Relaxed structures: Zn2SeMoO7

In Zn2SeMoO7, one O atom in 28 (site 6 of 7) was replaced by N, P or As. All runs used one cell of 44 atoms, in which the atoms and the lattice relaxed.

Zn2SeMoO7 (P21), relaxed in HSE06:
{"group": "P2_1", "cell": {"a": 5.144, "b": 8.504, "c": 7.336, "beta": 99.33}, "sites": [["Mo", "2a", 0.4221, 0.6668, 0.4823], ["O", "2a", 0.164, 0.341, 0.9472], ["O", "2a", 0.2077, 0.704, 0.8906], ["O", "2a", 0.2101, 0.5265, 0.5525], ["O", "2a", 0.2499, 0.983, 0.0451], ["O", "2a", 0.2584, 0.8455, 0.4438], ["O", "2a", 0.2986, 0.1855, 0.3434], ["O", "2a", 0.4858, 0.107, 0.7276], ["Se", "2a", 0.0361, 0.8749, 0.8917], ["Zn", "2a", 0.0399, 0.0027, 0.2728], ["Zn", "2a", 0.4341, 0.1741, 0.9731]]}

Zn2SeMoO7 (P21), relaxed in PBEsol:
{"group": "P2_1", "cell": {"a": 5.131, "b": 8.364, "c": 7.218, "beta": 99.47}, "sites": [["Mo", "2a", 0.4258, 0.6679, 0.4856], ["O", "2a", 0.1674, 0.3433, 0.9495], ["O", "2a", 0.2063, 0.6982, 0.8809], ["O", "2a", 0.2143, 0.5191, 0.5503], ["O", "2a", 0.2544, 0.8496, 0.4485], ["O", "2a", 0.2566, 0.9793, 0.0458], ["O", "2a", 0.2928, 0.1896, 0.3332], ["O", "2a", 0.4795, 0.1103, 0.7294], ["Se", "2a", 0.0338, 0.876, 0.8825], ["Zn", "2a", 0.0329, 0.0016, 0.2694], ["Zn", "2a", 0.4364, 0.176, 0.9806]]}

Zn2SeMoO7 (P21), relaxed in r2SCAN:
{"group": "P2_1", "cell": {"a": 5.146, "b": 8.315, "c": 7.233, "beta": 98.69}, "sites": [["Mo", "2a", 0.4274, 0.6663, 0.4836], ["O", "2a", 0.1667, 0.3442, 0.9514], ["O", "2a", 0.2042, 0.7007, 0.8799], ["O", "2a", 0.2213, 0.5152, 0.552], ["O", "2a", 0.2517, 0.8473, 0.4495], ["O", "2a", 0.2592, 0.9789, 0.0488], ["O", "2a", 0.2941, 0.1886, 0.3384], ["O", "2a", 0.4782, 0.1102, 0.7326], ["Se", "2a", 0.0388, 0.8799, 0.8854], ["Zn", "2a", 0.034, 0.0015, 0.2726], ["Zn", "2a", 0.4397, 0.1782, 0.9847]]}

N substituting for O (site 6 of 7) in Zn2SeMoO7 (P21), 1 in 28, spin-polarized, relaxed in HSE06:
44
Lattice="4.0427 -0.0051 7.2177 0.0047 8.4927 -0.0102 -6.2713 -0.0104 7.3225" pbc="T T T"
Se -0.313 7.416 0.765
Zn -0.092 4.26 2.041
N 1.171 5.832 2.374
O 0.775 2.852 3.245
O -1.619 4.46 3.269
Mo 1.633 1.366 3.503
Mo -2.78 5.659 3.788
O 0.506 0.128 4.028
O -1.963 7.174 4.034
O -2.248 1.566 4.769
O 1.668 5.18 5.228
Zn -1.017 0.002 5.276
O -3.475 5.173 5.325
O 0.107 1.737 6.444
O -5.071 1.718 6.527
Se -0.798 3.173 6.474
O -5.39 7.123 6.888
O -0.224 7.148 6.852
O -2.359 8.355 6.942
O 2.81 8.364 6.896
Zn 1.139 5.742 7.023
Zn -4.009 5.742 7.12
Zn 1.79 1.494 7.44
Zn -3.385 1.483 7.514
O 3.172 2.9 7.649
O 0.134 4.104 7.565
O -1.988 2.871 7.672
O -4.969 4.067 7.652
O 2.817 5.98 7.983
Se -1.425 7.439 8.04
O -2.3 5.983 8.063
O 1.218 0.925 9.215
Zn -1.186 4.248 9.231
O -3.918 0.888 9.291
O 0.014 5.813 9.763
O -2.754 4.42 10.443
O -0.268 2.952 10.507
Mo 0.534 1.425 10.754
Mo -3.827 5.654 11.052
O -0.636 0.24 11.279
O -3.009 7.164 11.33
O -3.392 1.561 12.061
Zn -2.113 0.026 12.574
Se -1.895 3.175 13.787

N substituting for O (site 6 of 7) in Zn2SeMoO7 (P21), 1 in 28, spin-polarized, relaxed in PBEsol:
44
Lattice="4.0582 -0.0072 6.9822 0.0098 8.3917 -0.0152 -6.2703 -0.0189 7.0718" pbc="T T T"
Se -0.276 7.237 0.777
Zn -0.124 4.201 1.932
O 0.729 2.874 3.207
O -1.613 4.372 3.201
Mo 1.619 1.381 3.43
Mo -2.769 5.616 3.682
O 0.504 0.072 3.852
O -1.933 7.149 3.871
O -2.283 1.57 4.774
O 1.501 5.275 4.954
Zn -0.984 -0.002 5.156
O -3.447 5.165 5.243
O 0.142 1.664 6.138
O -5.056 1.585 6.185
Se -0.766 3.139 6.186
O -5.391 6.987 6.572
O -0.178 7.116 6.692
O 2.798 8.185 6.68
Zn 1.136 5.695 6.816
O -2.378 8.205 6.762
Zn 1.841 1.475 7.102
Zn -4.024 5.649 7.071
Zn -3.353 1.508 7.167
O 0.212 4.021 7.31
O -1.945 2.841 7.433
O 3.209 2.862 7.367
O -4.838 3.846 7.373
O 2.836 5.781 7.728
O -2.248 5.836 7.896
Se -1.404 7.35 7.904
O 1.295 1.032 8.915
Zn -1.205 4.198 8.935
O -3.908 0.964 8.957
N -5.063 5.749 9.086
O 0.019 5.764 9.41
O -2.778 4.314 10.168
O -0.307 2.965 10.255
Mo 0.543 1.437 10.452
Mo -3.882 5.637 10.552
O -0.62 0.165 10.821
O -3.016 7.149 10.798
O -3.4 1.553 11.781
Zn -2.086 -0.023 12.133
Se -1.844 3.088 13.221

N substituting for O (site 6 of 7) in Zn2SeMoO7 (P21), 1 in 28, spin-polarized, relaxed in r2SCAN:
44
Lattice="4.0999 -0.0068 7.1393 0.0118 8.2685 -0.0162 -6.2341 -0.0208 7.1726" pbc="T T T"
Se -0.32 7.252 0.79
Zn -0.114 4.154 2.009
N 1.174 5.708 2.302
O 0.743 2.771 3.234
O -1.661 4.238 3.209
Mo 1.685 1.315 3.471
Mo -2.78 5.508 3.704
O -1.883 7.003 3.907
O 0.609 -0.002 3.969
O -2.203 1.55 4.729
Zn -0.942 -0.01 5.194
O 1.662 5.072 5.19
O -3.472 5.071 5.27
O -5.042 1.634 6.31
O 0.144 1.649 6.255
Se -0.73 3.126 6.322
O -5.346 6.946 6.758
O -0.159 6.982 6.782
O -2.357 8.085 6.795
O 2.816 8.1 6.782
Zn 1.215 5.616 7.005
Zn -3.945 5.622 7.088
Zn -3.357 1.476 7.292
Zn 1.827 1.493 7.251
O -1.939 2.811 7.515
O 3.228 2.848 7.528
O -4.868 3.906 7.533
O 0.244 3.946 7.479
O -2.226 5.779 8.008
O 2.891 5.776 7.958
Se -1.386 7.278 7.96
O 1.321 0.943 9.05
O -3.816 0.878 9.089
Zn -1.161 4.127 9.088
O 0.067 5.687 9.585
O -2.753 4.191 10.272
O -0.248 2.896 10.408
Mo 0.633 1.389 10.614
Mo -3.789 5.496 10.842
O -0.497 0.129 11.1
O -2.888 6.984 11.084
O -3.305 1.541 11.901
Zn -2.001 0.003 12.37
Se -1.78 3.126 13.526

P substituting for O (site 6 of 7) in Zn2SeMoO7 (P21), 1 in 28, spin-polarized, relaxed in HSE06:
44
Lattice="4.2177 -0.1454 7.4764 -0.0457 8.797 -0.1497 -6.1444 -0.0928 7.3581" pbc="T T T"
Se -0.518 7.88 0.54
Zn -0.131 4.049 2.33
P 1.011 6.093 2.331
O -1.756 4.494 3.318
O 0.826 2.75 3.458
Mo 1.727 1.264 3.614
Mo -2.838 5.826 3.692
O -1.932 7.316 3.839
O 0.641 0.011 4.193
O -2.109 1.485 4.705
Zn -1.058 8.613 5.08
O -3.612 5.513 5.222
O 1.89 5.159 5.391
O -4.867 1.723 6.591
O 0.425 1.837 6.605
Se -0.616 3.153 6.652
O -0.217 7.237 6.707
O -5.456 7.391 6.732
O -2.221 8.659 6.812
O 2.95 -0.046 7.024
Zn 1.15 5.879 7.066
Zn -4.087 6.001 7.071
O -4.641 4.12 7.539
Zn -3.215 1.441 7.634
Zn 2.009 1.553 7.699
O 0.235 4.209 7.701
O -1.731 2.747 7.891
O -2.35 6.263 7.94
Se -1.383 7.622 7.9
O 3.509 2.854 8.074
O 2.706 6.389 8.067
O -3.799 0.752 9.376
O 1.449 0.836 9.426
Zn -0.869 4.065 9.47
O 0.146 5.769 9.912
O -2.484 4.374 10.532
O -0.024 2.805 10.794
Mo 0.799 1.275 10.999
Mo -3.472 5.6 11.278
O -0.349 0.069 11.524
O -2.659 7.099 11.53
O -3.073 1.341 12.084
Zn -1.84 -0.155 12.789
Se -1.501 3.045 14.139

P substituting for O (site 6 of 7) in Zn2SeMoO7 (P21), 1 in 28, spin-polarized, relaxed in PBEsol:
44
Lattice="4.1746 -0.1491 7.2254 -0.036 8.4675 -0.1602 -6.1993 -0.1084 7.1779" pbc="T T T"
Se -0.517 7.593 0.606
Zn -0.213 3.929 2.195
P 1.009 5.881 2.199
O -1.806 4.314 3.225
O 0.683 2.636 3.368
Mo 1.7 1.207 3.52
Mo -2.871 5.694 3.546
O -1.918 7.165 3.711
O 0.652 8.317 3.891
O -2.133 1.51 4.761
Zn -0.96 8.333 5.048
O -3.658 5.404 5.086
O 1.928 4.976 5.262
O -4.977 1.555 6.32
O 0.262 1.562 6.27
Se -0.693 2.998 6.31
O -0.211 6.972 6.581
O -5.512 7.075 6.566
O -2.343 8.201 6.656
O 2.822 -0.132 6.768
Zn 1.147 5.629 6.926
Zn -4.08 5.791 6.972
Zn -3.301 1.376 7.338
Zn 1.903 1.503 7.338
O -4.64 3.883 7.335
O 0.292 3.897 7.434
O -1.839 2.669 7.573
O 3.395 2.788 7.707
O -2.305 5.818 7.821
Se -1.417 7.275 7.802
O 2.669 6.063 7.989
O -3.846 0.719 9.098
O 1.485 0.895 9.139
Zn -0.986 3.957 9.095
O 0.065 5.645 9.474
O -2.576 4.065 10.21
O -0.12 2.777 10.514
Mo 0.773 1.274 10.712
Mo -3.515 5.368 10.929
O -0.371 0.008 11.134
O -2.651 6.874 11.087
O -3.166 1.361 11.844
Zn -1.869 -0.154 12.44
Se -1.615 2.938 13.605

P substituting for O (site 6 of 7) in Zn2SeMoO7 (P21), 1 in 28, spin-polarized, relaxed in r2SCAN:
44
Lattice="4.207 -0.1292 7.3111 -0.0313 8.4149 -0.1428 -6.1813 -0.0955 7.2247" pbc="T T T"
Se -0.514 7.569 0.599
Zn -0.208 3.917 2.215
P 1.032 5.872 2.297
O -1.822 4.256 3.227
O 0.727 2.641 3.384
Mo 1.739 1.211 3.54
Mo -2.866 5.64 3.598
O -1.886 7.093 3.757
O 0.686 8.295 3.966
O -2.122 1.503 4.744
Zn -0.949 8.303 5.082
O -3.632 5.345 5.15
O 1.937 4.9 5.365
O 0.274 1.602 6.343
O -4.973 1.575 6.364
Se -0.66 3.033 6.417
O -5.477 7.056 6.645
O -0.177 6.959 6.66
O -2.327 8.167 6.702
O 2.854 -0.097 6.841
Zn 1.191 5.624 7.022
Zn -4.033 5.772 7.037
Zn -3.298 1.394 7.392
Zn 1.917 1.534 7.418
O -4.62 3.873 7.416
O -1.814 2.669 7.644
O 0.32 3.899 7.553
O 3.437 2.798 7.793
O -2.252 5.811 7.88
Se -1.394 7.273 7.85
O 2.735 6.051 8.054
O -3.804 0.718 9.159
O 1.497 0.909 9.214
Zn -0.966 3.959 9.206
O 0.099 5.629 9.627
O -2.572 4.037 10.306
O -0.111 2.77 10.623
Mo 0.807 1.28 10.801
Mo -3.491 5.321 11.078
O -0.312 0.002 11.253
O -2.605 6.807 11.266
O -3.107 1.367 11.903
Zn -1.818 -0.124 12.547
Se -1.554 2.975 13.758

As substituting for O (site 6 of 7) in Zn2SeMoO7 (P21), 1 in 28, spin-polarized, relaxed in HSE06:
44
Lattice="4.3258 -0.1156 7.6104 -0.0354 8.9213 -0.1215 -6.0586 -0.0759 7.3522" pbc="T T T"
Se -0.527 8.023 0.534
Zn -0.054 4.1 2.375
As 0.992 6.299 2.511
O -1.722 4.551 3.323
O 0.913 2.804 3.495
Mo 1.772 1.293 3.655
Mo -2.799 5.878 3.713
O -1.892 7.371 3.878
O 0.661 0.065 4.244
O -2.062 1.489 4.65
Zn -1.056 8.723 5.068
O -3.574 5.547 5.241
O 2 5.186 5.545
O -4.674 1.878 6.652
O 0.622 1.978 6.712
O -5.367 7.53 6.748
Se -0.474 3.239 6.771
O -0.127 7.314 6.763
O -2.081 8.828 6.84
O 3.08 0.029 7.113
Zn -4.019 6.122 7.06
Zn 1.254 5.988 7.183
O -4.62 4.3 7.639
Zn -3.066 1.485 7.69
Zn 2.161 1.63 7.837
O 0.312 4.335 7.836
Se -1.293 7.745 7.93
O -1.583 2.776 7.99
O -2.314 6.427 7.958
O 2.791 6.574 8.175
O 3.653 2.912 8.261
O -3.684 0.772 9.411
O 1.555 0.867 9.531
Zn -0.707 4.136 9.608
O 0.291 5.855 10.074
O -2.351 4.451 10.601
O 0.127 2.864 10.909
Mo 0.93 1.323 11.111
Mo -3.301 5.664 11.418
O -0.212 0.123 11.666
O -2.461 7.149 11.691
O -2.925 1.341 12.101
Zn -1.786 8.743 12.704
Se -1.268 3.173 14.333

As substituting for O (site 6 of 7) in Zn2SeMoO7 (P21), 1 in 28, spin-polarized, relaxed in PBEsol:
44
Lattice="4.1826 -0.1688 7.2917 -0.0385 8.4905 -0.1817 -6.1691 -0.1231 7.2209" pbc="T T T"
Se -0.544 7.666 0.588
Zn -0.206 3.928 2.217
As 0.976 6.009 2.331
O -1.823 4.306 3.223
O 0.715 2.649 3.386
Mo 1.721 1.213 3.538
Mo -2.884 5.686 3.548
O -1.91 7.144 3.72
O 0.656 8.353 3.889
O -2.098 1.501 4.737
Zn -0.957 8.345 5.037
O -3.689 5.394 5.082
O 2.007 4.869 5.356
O 0.27 1.555 6.309
Se -0.687 2.988 6.349
O -4.943 1.589 6.376
O -0.189 6.943 6.578
O -5.456 7.154 6.637
O -2.3 8.22 6.65
O 2.826 -0.123 6.805
Zn 1.174 5.607 6.958
Zn -4.068 5.814 6.961
Zn -3.283 1.34 7.392
Zn 1.892 1.496 7.403
O -4.686 3.953 7.412
O 0.292 3.887 7.484
O -1.839 2.656 7.601
O 3.385 2.77 7.791
O -2.306 5.834 7.818
Se -1.39 7.267 7.794
O 2.686 6.092 8.016
Zn -0.951 3.923 9.147
O -3.803 0.69 9.158
O 1.479 0.841 9.192
O 0.078 5.626 9.529
O -2.55 4.014 10.231
O -0.093 2.747 10.57
Mo 0.798 1.245 10.775
Mo -3.424 5.297 11.068
O -0.343 -0.01 11.238
O -2.534 6.779 11.265
O -3.109 1.326 11.9
Zn -1.827 -0.168 12.55
Se -1.602 2.936 13.734

As substituting for O (site 6 of 7) in Zn2SeMoO7 (P21), 1 in 28, spin-polarized, relaxed in r2SCAN:
44
Lattice="4.2165 -0.1468 7.3656 -0.0381 8.467 -0.1589 -6.1539 -0.1027 7.2568" pbc="T T T"
Se -0.535 7.657 0.584
Zn -0.21 3.91 2.236
As 1.001 5.982 2.388
O -1.838 4.276 3.228
O 0.754 2.663 3.408
Mo 1.754 1.224 3.56
Mo -2.878 5.661 3.594
O -1.888 7.109 3.762
O 0.68 8.373 3.974
O -2.094 1.499 4.723
O -3.665 5.366 5.138
Zn -0.959 8.343 5.072
O 1.998 4.843 5.443
O -4.936 1.61 6.41
O 0.29 1.614 6.383
Se -0.652 3.038 6.454
O -0.162 6.966 6.658
O -5.436 7.149 6.693
O -2.29 8.222 6.699
O 2.867 -0.088 6.873
Zn 1.206 5.631 7.05
Zn -4.03 5.815 7.016
Zn -3.275 1.371 7.437
Zn 1.918 1.53 7.47
O -4.644 3.944 7.46
O 0.313 3.916 7.594
O -1.809 2.667 7.675
Se -1.375 7.296 7.843
O 3.438 2.786 7.863
O -2.26 5.854 7.866
O 2.74 6.11 8.078
O -3.774 0.709 9.209
O 1.497 0.875 9.258
Zn -0.932 3.942 9.255
O 0.11 5.635 9.667
O -2.536 4.026 10.338
O -0.084 2.753 10.671
Mo 0.829 1.26 10.853
Mo -3.411 5.292 11.193
O -0.288 -0.009 11.333
O -2.515 6.766 11.409
O -3.056 1.345 11.948
Zn -1.782 -0.136 12.632
Se -1.533 2.979 13.858
